Relaxed structures: TiHf2NbO8

One point defect at a time was put into TiHf2NbO8: O vacancy (site 4 of 4); Hf vacancy (site 1 of 2); Hf vacancy (site 2 of 2). The perfect cell has 36 atoms. Its lattice was held, and the atoms relaxed.

TiHf2NbO8 (P1), spin-polarized, relaxed in PBEsol:
36
Lattice="-5.5622 -5.5662 0.012 2.7702 -5.5662 5.0632 -2.7921 5.5662 5.0752" pbc="T T T"
O -2.803 -2.744 2.048
O -5.543 -5.594 2.108
Ti -4.178 -6.96 2.544
Hf -1.396 -4.19 2.538
Ti -4.178 -1.394 2.544
Hf -1.396 1.376 2.538
O -2.811 -5.594 2.979
O -5.551 -2.744 3.04
O 0.011 -2.744 3.028
O -2.811 -0.028 2.979
O -4.201 -6.992 4.59
O -1.377 -4.152 4.642
O -4.201 -1.426 4.59
O -1.377 1.414 4.642
Nb -0.011 -8.311 5.069
Hf -2.792 -5.584 5.075
Nb -5.573 -2.744 5.081
Nb -0.011 -2.744 5.069
Hf -2.792 -0.018 5.075
Hf -2.792 5.549 5.075
O -4.208 -4.153 5.508
O 1.355 -4.153 5.496
O -4.208 1.414 5.508
O -1.384 -6.992 5.56
O -6.946 -1.426 5.572
O -1.384 -1.426 5.56
O -5.595 -2.744 7.123
O -0.033 -2.744 7.111
O -2.773 -5.594 7.171
O -2.773 -0.028 7.171
Hf -4.188 -4.19 7.613
Ti -1.407 -1.394 7.607
O -0.041 -0.028 8.042
O -2.781 -2.744 8.103
O -4.169 -4.152 9.717
O -1.431 -1.426 9.653

A neutral O vacancy (site 4 of 4) in TiHf2NbO8 (P1), 36-atom cell, spin-polarized, relaxed in PBEsol:
35
Lattice="-5.5622 -5.5662 0.012 2.7702 -5.5662 5.0632 -2.7921 5.5662 5.0752" pbc="T T T"
O -5.545 -5.591 2.104
Ti -4.173 -6.942 2.537
Hf -1.408 -4.169 2.521
Hf -1.401 1.368 2.54
Ti -4.178 -1.399 2.57
O -2.83 -5.558 2.977
O -5.529 -2.766 3.047
O -0.028 -2.711 3.019
O -2.796 -0.062 2.996
O -4.16 -7.019 4.584
O -1.409 -4.114 4.638
O -4.157 -1.471 4.614
O -1.405 1.432 4.645
Nb -0.027 -8.299 5.075
Hf -2.778 -5.589 5.089
Nb -5.57 -2.761 5.088
Nb -0.011 -2.738 5.061
Hf -2.804 -0.012 5.099
Hf -2.798 5.545 5.072
O -4.228 -4.191 5.496
O 1.337 -4.163 5.497
O -4.253 1.409 5.525
O -1.333 -7.005 5.629
O -6.934 -1.414 5.57
O -1.351 -1.388 5.553
O -5.591 -2.743 7.123
O -0.028 -2.743 7.106
O -2.773 -5.613 7.164
O -2.788 -0.01 7.188
Hf -4.178 -4.189 7.609
Ti -1.41 -1.399 7.602
O -2.741 -2.765 8.03
O -0.044 -0.03 8.032
O -1.432 -1.42 9.623
O -4.187 -4.146 9.698

A neutral Hf vacancy (site 1 of 2) in TiHf2NbO8 (P1), 36-atom cell, spin-polarized, relaxed in PBEsol:
35
Lattice="-5.5622 -5.5662 0.012 2.7702 -5.5662 5.0632 -2.7921 5.5662 5.0752" pbc="T T T"
Nb -2.875 -2.823 0.06
O -2.809 -2.741 2.101
O -5.496 -5.644 2.424
Hf -1.322 1.342 2.44
Ti -4.239 -6.875 2.48
Hf -1.369 -4.195 2.544
Ti -4.207 -1.374 2.559
O -2.788 -5.627 3.001
O 0.065 -2.778 3.002
O -5.519 -2.742 3.012
O -2.818 -0.043 2.953
O -4.193 -6.989 4.648
O -1.376 -4.139 4.629
O -4.236 -1.396 4.585
O -1.382 1.471 4.62
Hf -2.768 -0.017 5.045
Hf -2.823 -5.552 5.091
Nb 0.069 -2.796 5.061
Nb -5.62 -2.723 5.144
O 1.295 -4.11 5.497
O -1.395 -1.436 5.489
O -4.22 1.434 5.522
O -1.39 -6.961 5.621
O -4.178 -4.107 5.558
O -6.869 -1.454 5.656
O -0.047 -2.743 7.097
O -2.778 -0.043 7.117
O -2.751 -5.611 7.215
O -5.552 -2.784 7.168
Ti -1.288 -1.302 7.521
Hf -4.248 -4.228 7.729
O -0.058 -0.079 7.767
O -2.725 -2.768 8.123
O -1.64 -1.507 9.403
O -4.176 -4.052 9.751

A neutral Hf vacancy (site 2 of 2) in TiHf2NbO8 (P1), 36-atom cell, spin-polarized, relaxed in PBEsol:
35
Lattice="-5.5622 -5.5662 0.012 2.7702 -5.5662 5.0632 -2.7921 5.5662 5.0752" pbc="T T T"
Hf -0.037 0.022 0.124
O -2.836 -2.819 1.931
O -5.459 -5.659 2.14
Ti -4.144 -1.374 2.321
Hf -1.369 -4.193 2.51
Ti -4.298 -6.929 2.555
O -2.812 -5.612 2.956
O -0.022 -2.735 2.998
O -2.944 -0.31 3.02
O -5.219 -2.501 3.304
O -4.244 -6.992 4.614
O -1.419 -4.092 4.622
O -1.366 1.481 4.702
Hf -2.842 -5.57 5.009
Hf -2.707 0.024 4.976
O -4.269 -1.351 5.051
Nb -5.68 -2.82 5.158
Nb 0.037 -2.828 5.178
O 1.339 -4.115 5.287
O -1.364 -6.984 5.424
O -4.239 -4.184 5.531
O -1.328 -1.316 5.535
O -4.139 1.501 5.455
O -7.017 -1.48 5.61
O -2.769 -5.625 7.094
O -0.158 -2.719 7.078
O -2.777 -0.041 7.14
O -5.599 -2.789 7.195
Ti -1.346 -1.372 7.528
Hf -4.204 -4.214 7.612
O -2.751 -2.771 8.064
O -0.029 -0.093 8.059
O -4.132 -4.18 9.715
O -1.466 -1.379 9.663
Nb -2.739 -2.768 10.069
